Tetragonal BaCdW2O8 from first principles

This crystal was built from BaSrW2O8 (I-4; itself made from BaWO4 by substitution) by replacing Sr by Cd.

The geometry is from PBEsol (VASP, 520 eV cutoff) under symmetry constraints. Single-point runs followed with the hybrid HSE06@PBE (GPAW). Values from the machine-learned potential PET-MAD-S 1.6 follow a separate relaxation.

Computing times, on virtual CPUs of a shared server
Method | k-points | One run
PBEsol (VASP) | 5×5×5 | not given
HSE06@PBE (GPAW) | 3×3×3 | 5.8 min on 4 CPUs
PET-MAD-S 1.6 | n/a | under 1 s on 1 CPU
One run is the wall time to compute the 12-atom cell from scratch, at fixed geometry with those k-points, plus any analysis of its bands, orbitals and charges, which differs between methods.

A machine-learned potential finds that this structure, once disturbed, distorts and gains at least 14 meV per atom. The HSE06@PBE k-mesh misses a band edge, which was reached by a step of 0.08 eV along the PBEsol bands. Spin-orbit coupling is left out of the properties listed below, though the crystal holds W.

The crystal is tetragonal (I-4). Its primitive cell in extended XYZ format, in Å:
12
Lattice="-5.4574 0 0 0 -5.4574 0 2.7287 2.7287 5.8312" pbc="T T T"
O -4.77 -1.314 1.029
O -0.687 -4.144 1.029
O -1.834 -1.227 1.957
O -1.501 0.895 3.874
O 1.415 2.042 4.802
O -1.415 -2.042 4.802
O 1.501 -0.895 3.874
O -3.623 -4.23 1.957
Cd 0 -2.729 2.916
Ba -2.729 -2.729 0
W -2.729 0 2.916
W 0 0 0

Property | Method and value
Band gap (eV) | PBEsol gives 2.71, HSE06@PBE gives 4.46
Formation energy (eV/atom) | PBEsol gives −2.219
Volume per atom (Å³) | PBEsol gives 14.47, PET-MAD-S 1.6 gives 14.53
Bulk modulus (GPa) | PET-MAD-S 1.6 gives 82

In PBEsol the gap is nearly direct; the valence edge is mainly O p; the conduction edge is mainly W d and Cd s. mBJ in the program VASP has no result, as it failed a test of convergence.

At 0 K, PET-MAD-S 1.6 finds it unstable, with imaginary vibration in a supercell of 48 atoms (down to 36i cm⁻¹).